Relaxed structures: ScAu4

One point defect at a time was put into ScAu4: Sc vacancy; Au vacancy. The perfect cell has 30 atoms. Its lattice was held, and the atoms relaxed.

ScAu4 (C2/m), relaxed in r2SCAN:
{"group": "C2/m", "cell": {"a": 9.349, "b": 4.053, "c": 6.61, "beta": 135.0}, "sites": [["Au", "4i", 0.1022, 0.5, 0.399], ["Au", "4i", 0.2029, 0, 0.8053], ["Sc", "2a", 0, 0, 0]]}

ScAu4 (C2/m), relaxed in r2SCAN+rVV10:
{"group": "C2/m", "cell": {"a": 9.296, "b": 4.034, "c": 6.573, "beta": 135.0}, "sites": [["Au", "4i", 0.1022, 0.5, 0.3993], ["Au", "4i", 0.2026, 0, 0.8048], ["Sc", "2a", 0, 0, 0]]}

A neutral Sc vacancy in ScAu4 (C2/m), 30-atom cell, relaxed in r2SCAN:
{"group": "C2/m", "cell": {"a": 9.349, "b": 12.159, "c": 9.349, "beta": 90.0}, "sites": [["Au", "4i", 0.0963, 0, 0.7031], ["Au", "4i", 0.1011, 0.5, 0.1994], ["Au", "4i", 0.199, 0, 0.3982], ["Au", "4i", 0.2054, 0.5, 0.905], ["Au", "8j", 0.0946, 0.1651, 0.1955], ["Au", "8j", 0.0983, 0.3333, 0.701], ["Au", "8j", 0.1979, 0.1671, 0.9029], ["Au", "8j", 0.2001, 0.3336, 0.4023], ["Sc", "2d", 0, 0.5, 0.5], ["Sc", "4g", 0, 0.3357, 0], ["Sc", "4h", 0, 0.1661, 0.5]]}

A neutral Sc vacancy in ScAu4 (C2/m), 30-atom cell, relaxed in PBEsol:
{"group": "C2/m", "cell": {"a": 9.249, "b": 12.081, "c": 9.249, "beta": 90.0}, "sites": [["Au", "4i", 0.0966, 0, 0.704], ["Au", "4i", 0.1005, 0.5, 0.1993], ["Au", "4i", 0.1992, 0, 0.3991], ["Au", "4i", 0.2056, 0.5, 0.9041], ["Au", "8j", 0.0959, 0.1655, 0.1962], ["Au", "8j", 0.0989, 0.3333, 0.7011], ["Au", "8j", 0.198, 0.1666, 0.9026], ["Au", "8j", 0.2003, 0.3335, 0.4014], ["Sc", "2d", 0, 0.5, 0.5], ["Sc", "4g", 0, 0.3351, 0], ["Sc", "4h", 0, 0.1662, 0.5]]}

A neutral Sc vacancy in ScAu4 (C2/m), 30-atom cell, relaxed in r2SCAN+rVV10:
{"group": "C2/m", "cell": {"a": 9.296, "b": 12.103, "c": 9.296, "beta": 90.0}, "sites": [["Au", "4i", 0.0964, 0, 0.7038], ["Au", "4i", 0.1007, 0.5, 0.1995], ["Au", "4i", 0.1991, 0, 0.3987], ["Au", "4i", 0.2059, 0.5, 0.9047], ["Au", "8j", 0.095, 0.1651, 0.1954], ["Au", "8j", 0.0986, 0.3333, 0.7011], ["Au", "8j", 0.1978, 0.1667, 0.9028], ["Au", "8j", 0.2002, 0.3335, 0.4018], ["Sc", "2d", 0, 0.5, 0.5], ["Sc", "4g", 0, 0.3356, 0], ["Sc", "4h", 0, 0.1661, 0.5]]}

A neutral Au vacancy in ScAu4 (C2/m), 30-atom cell, relaxed in r2SCAN:
29
Lattice="3.3052 -3.3052 -6.0796 3.3052 -3.3052 6.0796 -6.6105 -6.6105 0" pbc="T T T"
Au -2.609 -7.953 -4.093
Sc -0.014 -6.65 -4.074
Au 2.641 -5.271 -4.064
Sc -3.304 -9.897 -2.04
Au -0.677 -8.578 -2.039
Au 1.955 -7.301 -2.019
Au -4.622 -7.221 -1.979
Au -1.994 -5.935 -1.992
Au 4.64 -5.931 -2.024
Au 0.669 -4.651 -2.035
Au -1.337 -10.593 0
Au 1.361 -9.32 0
Au 3.979 -7.977 0
Au -2.623 -7.914 0
Sc -6.573 -6.58 0
Sc -0.009 -6.609 0
Au 2.622 -5.254 0
Au -1.396 -4.016 0
Au 1.36 -2.611 0
Sc -3.304 -9.897 2.04
Au -0.677 -8.578 2.039
Au 1.955 -7.301 2.019
Au -4.622 -7.221 1.979
Au -1.994 -5.935 1.992
Au 4.64 -5.931 2.024
Au 0.669 -4.651 2.035
Au -2.609 -7.953 4.093
Sc -0.014 -6.65 4.074
Au 2.641 -5.271 4.064

A neutral Au vacancy in ScAu4 (C2/m), 30-atom cell, relaxed in PBEsol:
29
Lattice="3.27 -3.27 -6.0403 3.27 -3.27 6.0403 -6.5399 -6.5399 0" pbc="T T T"
Au -2.592 -7.857 -4.052
Sc -0.015 -6.583 -4.053
Au 2.613 -5.22 -4.038
Sc -3.27 -9.793 -2.024
Au -0.668 -8.491 -2.025
Au 1.941 -7.222 -2.011
Au -4.574 -7.144 -1.968
Au -1.971 -5.874 -1.977
Au 4.586 -5.87 -2.011
Au 0.664 -4.6 -2.023
Au -1.319 -10.479 0
Au 1.334 -9.211 0
Au 3.934 -7.887 0
Au -2.599 -7.825 0
Sc -6.499 -6.506 0
Sc -0.003 -6.543 0
Au 2.598 -5.208 0
Au -1.357 -3.968 0
Au 1.339 -2.587 0
Sc -3.27 -9.793 2.024
Au -0.668 -8.491 2.025
Au 1.941 -7.222 2.011
Au -4.574 -7.144 1.968
Au -1.971 -5.874 1.977
Au 4.586 -5.87 2.011
Au 0.664 -4.6 2.023
Au 2.613 -5.22 4.038
Au -2.592 -7.857 4.052
Sc -0.015 -6.583 4.053

A neutral Au vacancy in ScAu4 (C2/m), 30-atom cell, relaxed in r2SCAN+rVV10:
29
Lattice="3.2866 -3.2866 -6.0513 3.2866 -3.2866 6.0513 -6.5732 -6.5732 0" pbc="T T T"
Au -2.596 -7.904 -4.07
Sc -0.015 -6.616 -4.058
Au 2.627 -5.244 -4.045
Sc -3.286 -9.841 -2.03
Au -0.672 -8.532 -2.026
Au 1.948 -7.26 -2.011
Au -4.595 -7.179 -1.969
Au -1.985 -5.902 -1.982
Au 4.613 -5.897 -2.016
Au 0.665 -4.625 -2.027
Au -1.33 -10.532 0
Au 1.351 -9.265 0
Au -2.612 -7.866 0
Au 3.957 -7.927 0
Sc -0.006 -6.574 0
Sc -6.532 -6.54 0
Au 2.609 -5.23 0
Au -1.38 -3.991 0
Au 1.347 -2.6 0
Sc -3.286 -9.841 2.03
Au -0.672 -8.532 2.026
Au 1.948 -7.26 2.011
Au -4.595 -7.179 1.969
Au -1.985 -5.902 1.982
Au 4.613 -5.897 2.016
Au 0.665 -4.625 2.027
Au 2.627 -5.244 4.045
Au -2.596 -7.904 4.07
Sc -0.015 -6.616 4.058
